Relaxed structures from a DFT study of Fe on Al's site in AlN (P63mc); neutral

They can include metastable forms, forms that only their symmetry keeps from distorting, and reference structures, such as a clean host or a free molecule. Many lattices were held, and may come from another functional.

A supercell with the defect (35 Al, 1 Fe and 36 N atoms, net moment 5 μB), relaxed in r2SCAN:
72
Lattice="9.3154 0 0 4.6577 8.0673 0 0 0 9.952" pbc="T T T"
Al 3.114 1.795 0.011
Al 6.202 1.795 0.011
Fe 9.316 1.793 0.005
Al 4.658 4.482 0.008
Al 7.756 4.488 0.011
Al 10.875 4.488 0.011
Al 6.213 7.162 0.011
Al 9.316 7.171 0.006
Al 12.418 7.162 0.011
N 3.103 1.791 1.909
N 6.207 1.791 1.909
N 4.655 4.48 1.906
N 7.76 4.48 1.909
N 10.866 4.48 1.909
N 6.208 7.168 1.909
N 9.313 7.169 1.906
N 12.418 7.168 1.909
N 9.313 1.791 1.973
Al 1.562 0.891 2.507
Al 4.657 0.895 2.497
Al 7.753 0.891 2.507
Al 3.105 3.585 2.497
Al 6.21 3.585 2.497
Al 9.315 3.596 2.507
Al 4.657 6.274 2.497
Al 7.764 6.275 2.497
Al 10.867 6.275 2.497
N 1.56 0.895 4.403
N 4.66 0.897 4.394
N 7.76 0.895 4.403
N 3.108 3.588 4.394
N 6.212 3.588 4.394
N 9.318 3.593 4.403
N 4.66 6.276 4.394
N 7.766 6.277 4.394
N 10.869 6.277 4.394
Al 3.109 1.794 4.984
Al 6.207 1.794 4.984
Al 9.316 1.793 4.977
Al 4.658 4.482 4.985
Al 7.76 4.484 4.984
Al 10.871 4.484 4.984
Al 6.211 7.168 4.985
Al 9.316 7.171 4.986
Al 12.42 7.168 4.985
N 3.106 1.793 6.879
N 6.204 1.793 6.879
N 9.313 1.791 6.88
N 4.655 4.48 6.883
N 7.756 4.481 6.879
N 10.87 4.481 6.879
N 6.207 7.164 6.879
N 9.313 7.169 6.885
N 12.419 7.164 6.879
Al 1.557 0.894 7.458
Al 4.657 0.897 7.475
Al 7.758 0.894 7.458
Al 3.105 3.586 7.472
Al 6.21 3.586 7.472
Al 9.315 3.59 7.458
Al 4.657 6.274 7.472
Al 7.762 6.274 7.475
Al 10.868 6.274 7.475
N 1.609 0.867 9.347
N 7.711 0.867 9.347
N 9.318 3.65 9.347
N 4.66 0.9 9.372
N 3.108 3.588 9.371
N 6.212 3.588 9.371
N 4.66 6.276 9.371
N 7.764 6.276 9.372
N 10.871 6.276 9.372

A supercell with the defect (95 Al, 1 Fe and 96 N atoms, net moment 5 μB), relaxed in r2SCAN:
192
Lattice="12.4205 0 0 6.2102 10.7565 0 0 0 14.928" pbc="T T T"
Al 3.117 1.795 0.011
Al 6.21 1.794 0.009
Al 9.303 1.795 0.011
Fe 12.42 1.793 0.005
Al 4.659 4.483 0.008
Al 7.762 4.483 0.008
Al 10.86 4.492 0.011
Al 13.981 4.491 0.011
Al 6.21 7.17 0.008
Al 9.315 7.171 0.009
Al 12.42 7.171 0.007
Al 15.526 7.17 0.009
Al 7.767 9.848 0.011
Al 17.074 9.848 0.011
Al 10.868 9.86 0.007
Al 13.973 9.86 0.007
N 3.106 1.792 1.909
N 6.21 1.793 1.909
N 9.313 1.792 1.909
N 4.657 4.481 1.908
N 7.763 4.481 1.908
N 10.867 4.483 1.909
N 13.973 4.483 1.909
N 6.21 7.171 1.908
N 9.314 7.17 1.908
N 12.42 7.17 1.907
N 15.526 7.17 1.908
N 7.763 9.858 1.909
N 10.867 9.86 1.907
N 13.973 9.86 1.907
N 17.077 9.858 1.909
N 12.42 1.792 1.972
Al 1.562 0.891 2.507
Al 4.659 0.896 2.498
Al 7.761 0.896 2.498
Al 10.858 0.891 2.507
Al 3.105 3.586 2.499
Al 6.21 3.586 2.497
Al 9.315 3.586 2.499
Al 12.42 3.597 2.507
Al 4.658 6.274 2.497
Al 7.763 6.274 2.497
Al 10.867 6.276 2.498
Al 13.974 6.276 2.498
Al 6.21 8.964 2.499
Al 9.317 8.962 2.498
Al 12.42 8.964 2.496
Al 15.524 8.962 2.498
N 1.558 0.894 4.404
N 4.659 0.897 4.396
N 7.762 0.897 4.396
N 10.863 0.894 4.404
N 3.106 3.586 4.397
N 6.211 3.586 4.395
N 9.316 3.586 4.397
N 12.421 3.592 4.404
N 4.658 6.275 4.395
N 7.763 6.275 4.395
N 10.868 6.276 4.396
N 13.974 6.276 4.396
N 6.211 8.964 4.397
N 9.316 8.964 4.396
N 12.421 8.964 4.395
N 15.526 8.964 4.396
Al 3.107 1.793 4.988
Al 6.21 1.793 4.985
Al 9.313 1.793 4.988
Al 12.42 1.793 4.979
Al 4.658 4.482 4.985
Al 7.762 4.482 4.985
Al 10.866 4.484 4.988
Al 13.974 4.484 4.988
Al 6.21 7.17 4.985
Al 9.315 7.171 4.985
Al 12.42 7.172 4.985
Al 15.526 7.171 4.985
Al 7.764 9.858 4.988
Al 10.868 9.86 4.985
Al 13.972 9.86 4.985
Al 17.077 9.858 4.988
N 3.106 1.793 6.885
N 6.21 1.793 6.883
N 9.314 1.793 6.885
N 12.42 1.792 6.881
N 4.658 4.482 6.883
N 7.762 4.482 6.883
N 10.866 4.482 6.885
N 13.973 4.482 6.885
N 6.21 7.17 6.883
N 9.315 7.17 6.883
N 12.42 7.171 6.883
N 15.525 7.17 6.883
N 7.763 9.858 6.885
N 10.868 9.859 6.883
N 13.972 9.859 6.883
N 17.077 9.858 6.885
Al 1.552 0.897 7.471
Al 4.659 0.896 7.473
Al 7.762 0.896 7.473
Al 10.868 0.897 7.471
Al 3.106 3.586 7.472
Al 6.21 3.586 7.473
Al 9.314 3.586 7.472
Al 12.42 3.585 7.471
Al 4.658 6.275 7.473
Al 7.763 6.275 7.473
Al 10.868 6.276 7.473
Al 13.973 6.276 7.473
Al 6.21 8.962 7.472
Al 9.316 8.963 7.473
Al 12.42 8.964 7.473
Al 15.525 8.963 7.473
N 1.553 0.897 9.37
N 4.659 0.896 9.37
N 7.762 0.896 9.37
N 10.868 0.897 9.37
N 3.107 3.587 9.369
N 6.211 3.586 9.371
N 9.314 3.587 9.369
N 12.421 3.586 9.37
N 4.658 6.275 9.371
N 7.763 6.275 9.371
N 10.869 6.276 9.37
N 13.973 6.276 9.37
N 6.211 8.963 9.369
N 9.317 8.964 9.37
N 12.421 8.964 9.372
N 15.525 8.964 9.37
Al 3.107 1.794 9.956
Al 6.21 1.793 9.96
Al 9.314 1.794 9.956
Al 12.42 1.793 9.957
Al 4.658 4.482 9.96
Al 7.762 4.482 9.96
Al 10.866 4.483 9.956
Al 13.975 4.483 9.956
Al 6.21 7.17 9.96
Al 9.315 7.171 9.96
Al 12.42 7.171 9.961
Al 15.526 7.171 9.96
Al 7.763 9.858 9.956
Al 10.868 9.86 9.961
Al 13.973 9.86 9.961
Al 17.078 9.858 9.956
N 3.108 1.795 11.853
N 6.21 1.793 11.858
N 9.312 1.795 11.853
N 12.42 1.792 11.859
N 4.658 4.482 11.859
N 7.762 4.482 11.859
N 10.864 4.483 11.853
N 13.976 4.483 11.853
N 6.21 7.17 11.859
N 9.314 7.17 11.858
N 12.42 7.17 11.86
N 15.526 7.17 11.858
N 7.762 9.856 11.853
N 10.867 9.86 11.86
N 13.973 9.86 11.86
N 17.078 9.856 11.853
Al 1.558 0.893 12.435
Al 4.658 0.897 12.448
Al 7.762 0.897 12.448
Al 10.862 0.893 12.435
Al 3.106 3.586 12.446
Al 6.21 3.585 12.448
Al 9.315 3.586 12.446
Al 12.421 3.592 12.435
Al 4.658 6.275 12.448
Al 7.763 6.275 12.448
Al 10.867 6.275 12.448
Al 13.974 6.275 12.448
Al 6.21 8.963 12.446
Al 9.315 8.963 12.448
Al 12.42 8.964 12.449
Al 15.526 8.963 12.448
N 1.61 0.864 14.324
N 4.665 0.897 14.347
N 7.756 0.897 14.347
N 10.812 0.864 14.324
N 3.107 3.587 14.346
N 6.211 3.587 14.347
N 9.314 3.587 14.346
N 12.421 3.651 14.324
N 4.659 6.275 14.347
N 7.763 6.275 14.347
N 10.864 6.281 14.347
N 13.977 6.281 14.347
N 6.211 8.963 14.346
N 9.319 8.958 14.347
N 12.421 8.964 14.348
N 15.523 8.958 14.347

A supercell with the defect (35 Al, 1 Fe and 36 N atoms, net moment 5 μB), relaxed in HSE06 with r2SCAN's correction to the forces for the k-mesh:
72
Lattice="9.3133 0 0 4.6567 8.0656 0 0 0 9.9491" pbc="T T T"
Al 3.114 1.794 0.01
Al 6.2 1.794 0.01
Fe 9.313 1.792 0.003
Al 4.657 4.481 0.007
Al 7.755 4.489 0.01
Al 10.872 4.489 0.01
Al 6.213 7.161 0.01
Al 9.314 7.17 0.006
Al 12.414 7.161 0.01
N 3.102 1.79 1.908
N 6.206 1.79 1.908
N 4.654 4.479 1.905
N 7.758 4.479 1.908
N 10.863 4.479 1.908
N 6.207 7.167 1.908
N 9.311 7.167 1.905
N 12.415 7.167 1.908
N 9.311 1.79 1.97
Al 1.561 0.891 2.507
Al 4.656 0.895 2.496
Al 7.752 0.891 2.507
Al 3.104 3.585 2.496
Al 6.208 3.585 2.496
Al 9.313 3.595 2.507
Al 4.656 6.273 2.496
Al 7.762 6.274 2.496
Al 10.864 6.274 2.496
N 1.56 0.896 4.403
N 4.659 0.897 4.392
N 7.759 0.896 4.403
N 3.108 3.587 4.392
N 6.211 3.587 4.392
N 9.316 3.592 4.403
N 4.659 6.274 4.392
N 7.765 6.276 4.392
N 10.867 6.276 4.392
Al 3.108 1.794 4.983
Al 6.206 1.794 4.983
Al 9.314 1.793 4.977
Al 4.657 4.481 4.983
Al 7.758 4.483 4.983
Al 10.869 4.483 4.983
Al 6.21 7.166 4.983
Al 9.314 7.17 4.984
Al 12.417 7.166 4.983
N 3.106 1.793 6.877
N 6.203 1.793 6.877
N 9.311 1.79 6.881
N 4.654 4.479 6.882
N 7.754 4.481 6.877
N 10.868 4.481 6.877
N 6.206 7.162 6.877
N 9.311 7.167 6.883
N 12.416 7.162 6.877
Al 1.558 0.893 7.455
Al 4.656 0.897 7.472
Al 7.755 0.893 7.455
Al 3.105 3.585 7.469
Al 6.208 3.585 7.469
Al 9.313 3.591 7.455
Al 4.656 6.273 7.469
Al 7.76 6.273 7.472
Al 10.866 6.273 7.472
N 1.607 0.868 9.346
N 7.711 0.868 9.346
N 9.316 3.648 9.346
N 4.659 0.899 9.369
N 3.107 3.587 9.369
N 6.211 3.587 9.369
N 4.659 6.275 9.369
N 7.763 6.275 9.369
N 10.869 6.275 9.369

A supercell with the defect (35 Al, 1 Fe and 36 N atoms, net moment 5 μB), relaxed in PBEsol with r2SCAN's correction to the forces for the k-mesh:
72
Lattice="9.3391 0 0 4.6695 8.0879 0 0 0 9.9644" pbc="T T T"
Al 3.119 1.802 0.01
Al 6.22 1.802 0.01
Fe 9.339 1.797 0.01
Al 4.67 4.494 0.007
Al 7.777 4.497 0.01
Al 10.902 4.496 0.01
Al 6.226 7.183 0.01
Al 9.339 7.19 0.006
Al 12.453 7.182 0.01
N 3.111 1.795 1.912
N 6.222 1.795 1.912
N 4.667 4.491 1.91
N 7.779 4.491 1.912
N 10.894 4.491 1.912
N 6.223 7.186 1.912
N 9.336 7.187 1.91
N 12.449 7.186 1.912
N 9.336 1.795 1.967
Al 1.566 0.893 2.505
Al 4.669 0.897 2.499
Al 7.773 0.893 2.505
Al 3.113 3.594 2.5
Al 6.226 3.594 2.5
Al 9.339 3.605 2.505
Al 4.669 6.29 2.5
Al 7.783 6.291 2.499
Al 10.894 6.291 2.499
N 1.565 0.898 4.406
N 4.672 0.9 4.401
N 7.78 0.898 4.406
N 3.116 3.598 4.401
N 6.228 3.597 4.401
N 9.342 3.603 4.406
N 4.672 6.292 4.401
N 7.786 6.293 4.401
N 10.898 6.293 4.401
Al 3.116 1.799 4.99
Al 6.223 1.799 4.99
Al 9.339 1.798 4.977
Al 4.67 4.494 4.99
Al 7.781 4.496 4.99
Al 10.898 4.496 4.99
Al 6.227 7.187 4.99
Al 9.339 7.19 4.992
Al 12.452 7.187 4.99
N 3.113 1.797 6.89
N 6.221 1.797 6.89
N 9.336 1.795 6.883
N 4.667 4.491 6.893
N 7.777 4.492 6.89
N 10.896 4.492 6.89
N 6.223 7.183 6.89
N 9.336 7.187 6.895
N 12.45 7.183 6.89
Al 1.557 0.898 7.468
Al 4.669 0.899 7.484
Al 7.781 0.898 7.467
Al 3.113 3.595 7.48
Al 6.225 3.595 7.48
Al 9.339 3.595 7.467
Al 4.669 6.29 7.48
Al 7.782 6.29 7.484
Al 10.896 6.29 7.484
N 1.603 0.877 9.364
N 4.672 0.903 9.386
N 7.741 0.876 9.364
N 3.117 3.598 9.383
N 6.228 3.598 9.383
N 9.342 3.647 9.364
N 4.672 6.292 9.383
N 7.784 6.292 9.386
N 10.9 6.292 9.386
